Relaxed structures: Mg2SSe

Films of Mg2SSe with (11-20) faces were cut to different thicknesses. Each has the bulk's composition, and bare surfaces. The in-plane lattice was held at the bulk's, and all atoms relaxed.

The (11-20) surface of Mg2SSe (P3m1), 12.5 Å film, relaxed in PBE (VASP):
24
Lattice="6.6799 0 0 0 7.1873 0 0 0 23.3752" pbc="T T F"
Se 2.535 1.351 6.214
S 5.872 5.943 6.545
Mg 3.562 6.353 6.862
Mg 0.206 0.858 7.009
Mg 3.345 2.388 8.408
S 5.823 2.363 8.625
Se 2.458 4.806 8.56
Mg 6.514 4.762 8.56
Se 2.454 1.197 10.56
S 5.806 5.968 10.649
Mg 6.522 1.172 10.697
Mg 3.332 5.963 10.698
Mg 3.332 2.369 12.677
S 5.806 2.375 12.727
Mg 6.522 4.765 12.679
Se 2.454 4.79 12.815
Se 2.458 1.213 14.815
Mg 6.514 1.168 14.815
S 5.823 5.957 14.75
Mg 3.345 5.981 14.967
Mg 0.206 4.452 16.367
Mg 3.562 2.759 16.513
S 5.872 2.35 16.83
Se 2.535 4.945 17.161
